Relaxed structures: Pt2Al

In Pt2Al, one Pt atom in 16 (site 1 of 2) was replaced by Mn, Ga or Sn. All runs used one cell of 24 atoms, in which the atoms and the lattice relaxed.

Mn substituting for Pt (site 1 of 2) in Pt2Al (Pnma), 1 in 16, spin-polarized, relaxed in r2SCAN:
24
Lattice="-5.4064 4.0895 -0.0029 5.4064 4.0895 0.0029 -0.0043 -4.0895 -7.932" pbc="T T T"
Pt -1.831 1.022 -7.424
Pt 3.59 1.022 -7.415
Al -4.357 1.022 -7.083
Al 1.036 1.022 -7.125
Pt -0.248 -1.05 -6.267
Pt -0.248 3.095 -6.267
Pt 2.454 -0.976 -5.626
Pt 2.454 3.021 -5.626
Al -1.709 1.022 -4.895
Al 3.791 1.022 -4.774
Pt 0.788 1.022 -4.547
Pt 0.962 5.112 -4.45
Pt -0.996 -0.944 -3.407
Pt -0.996 2.989 -3.407
Al 1.566 2.991 -3.152
Al -3.84 3.143 -3.155
Pt -2.451 5.112 -2.332
Mn -2.415 1.022 -2.125
Pt 0.292 5.112 -1.718
Pt 0.242 1.022 -1.632
Al 4.455 3.03 -0.797
Al -0.952 3.104 -0.8
Pt -3.523 3.056 -0.581
Pt 1.884 3.078 -0.578

Mn substituting for Pt (site 1 of 2) in Pt2Al (Pnma), 1 in 16, spin-polarized, relaxed in PBEsol:
24
Lattice="-5.3732 4.0729 -0.0006 5.3732 4.0729 0.0006 -0.0009 -4.0729 -7.9061" pbc="T T T"
Pt -1.819 1.018 -7.386
Pt 3.57 1.018 -7.398
Al -4.35 1.018 -7.077
Al 1.012 1.018 -7.105
Pt -0.254 -1.04 -6.222
Pt -0.254 3.077 -6.222
Pt 2.435 -0.978 -5.637
Pt 2.435 3.014 -5.637
Al -1.71 1.018 -4.845
Al 3.736 1.018 -4.747
Pt 0.806 1.018 -4.521
Pt 0.94 5.091 -4.461
Pt -0.982 -0.944 -3.388
Pt -0.982 2.98 -3.388
Al 1.597 3.002 -3.151
Al -3.776 3.107 -3.152
Pt -2.431 5.091 -2.292
Mn -2.391 1.018 -2.103
Pt 0.309 5.091 -1.739
Pt 0.235 1.018 -1.65
Al 4.436 3.014 -0.793
Al -0.937 3.095 -0.794
Pt -3.504 3.039 -0.582
Pt 1.869 3.071 -0.581

Ga substituting for Pt (site 1 of 2) in Pt2Al (Pnma), 1 in 16, relaxed in r2SCAN:
24
Lattice="-5.3683 4.0739 -0.0423 5.3683 4.0739 0.0423 -0.0623 -4.0739 -8.0289" pbc="T T T"
Pt -1.907 1.018 -7.504
Pt 3.502 1.018 -7.5
Al -4.432 1.018 -7.225
Al 0.965 1.018 -7.189
Pt -0.328 -1.011 -6.368
Pt -0.328 3.048 -6.368
Pt 2.36 -0.991 -5.65
Pt 2.36 3.028 -5.65
Al -1.742 1.018 -4.982
Al 3.609 1.018 -4.782
Pt 0.74 1.018 -4.569
Pt 0.74 5.092 -4.625
Pt -1.039 -0.917 -3.453
Pt -1.039 2.954 -3.453
Al 1.558 2.998 -3.185
Al -3.811 3.113 -3.228
Pt -2.38 5.092 -2.322
Ga -2.282 1.018 -2.098
Pt 0.495 5.092 -1.841
Pt 0.241 1.018 -1.643
Al -0.889 3.164 -0.817
Al -0.889 7.021 -0.817
Pt -3.493 3.075 -0.581
Pt 1.876 3.036 -0.539

Ga substituting for Pt (site 1 of 2) in Pt2Al (Pnma), 1 in 16, relaxed in PBEsol:
24
Lattice="-5.3461 4.0589 -0.0377 5.3461 4.0589 0.0377 -0.0554 -4.0589 -8.0094" pbc="T T T"
Pt -1.907 1.015 -7.462
Pt 3.497 1.015 -7.486
Al -4.432 1.015 -7.214
Al 0.954 1.015 -7.18
Pt -0.332 -1.006 -6.329
Pt -0.332 3.036 -6.329
Pt 2.347 -0.98 -5.664
Pt 2.347 3.009 -5.664
Al -1.761 1.015 -4.941
Al 3.591 1.015 -4.768
Pt 0.734 1.015 -4.563
Pt 0.755 5.074 -4.623
Pt -1.018 -0.926 -3.445
Pt -1.018 2.956 -3.445
Al 1.576 2.984 -3.187
Al -3.77 3.104 -3.225
Pt -2.354 5.074 -2.286
Ga -2.268 1.015 -2.088
Pt 0.5 5.074 -1.858
Pt 0.248 1.015 -1.659
Al -0.876 3.16 -0.809
Al -0.876 6.988 -0.809
Pt -3.48 3.064 -0.576
Pt 1.866 3.024 -0.538

Sn substituting for Pt (site 1 of 2) in Pt2Al (Pnma), 1 in 16, relaxed in r2SCAN:
24
Lattice="-5.4111 4.1078 -0.041 5.4111 4.1078 0.041 -0.0599 -4.1078 -8.0404" pbc="T T T"
Pt -1.884 1.027 -7.571
Pt 3.534 1.027 -7.464
Al -4.398 1.027 -7.164
Al 0.986 1.027 -7.192
Pt -0.309 -1.043 -6.374
Pt -0.309 3.097 -6.374
Pt 2.389 -1.005 -5.652
Pt 2.389 3.059 -5.652
Al -1.716 1.027 -5.084
Al 3.704 1.027 -4.824
Pt 0.728 1.027 -4.625
Pt 0.832 5.135 -4.528
Pt -1.029 -0.959 -3.494
Pt -1.029 3.013 -3.494
Al 1.508 2.942 -3.203
Al -3.903 3.22 -3.244
Pt -2.444 5.135 -2.383
Sn -2.381 1.027 -2.179
Pt 0.333 5.135 -1.738
Pt 0.265 1.027 -1.597
Al -0.887 3.158 -0.784
Al -0.887 7.112 -0.784
Pt -3.517 3.095 -0.582
Pt 1.894 3.066 -0.541

Sn substituting for Pt (site 1 of 2) in Pt2Al (Pnma), 1 in 16, relaxed in PBEsol:
24
Lattice="-5.385 4.0932 -0.0435 5.385 4.0932 0.0435 -0.0635 -4.0932 -8.0252" pbc="T T T"
Pt -1.886 1.023 -7.539
Pt 3.523 1.023 -7.449
Al -4.407 1.023 -7.167
Al 0.967 1.023 -7.186
Pt -0.321 -1.035 -6.34
Pt -0.321 3.081 -6.34
Pt 2.368 -0.995 -5.666
Pt 2.368 3.041 -5.666
Al -1.739 1.023 -5.05
Al 3.662 1.023 -4.803
Pt 0.717 1.023 -4.618
Pt 0.825 5.116 -4.538
Pt -1.021 -0.965 -3.488
Pt -1.021 3.012 -3.488
Al 1.522 2.932 -3.205
Al -3.863 3.208 -3.248
Pt -2.414 5.116 -2.343
Sn -2.36 1.023 -2.167
Pt 0.347 5.116 -1.763
Pt 0.274 1.023 -1.615
Al -0.872 3.153 -0.778
Al -0.872 7.08 -0.778
Pt -3.505 3.088 -0.577
Pt 1.88 3.052 -0.533
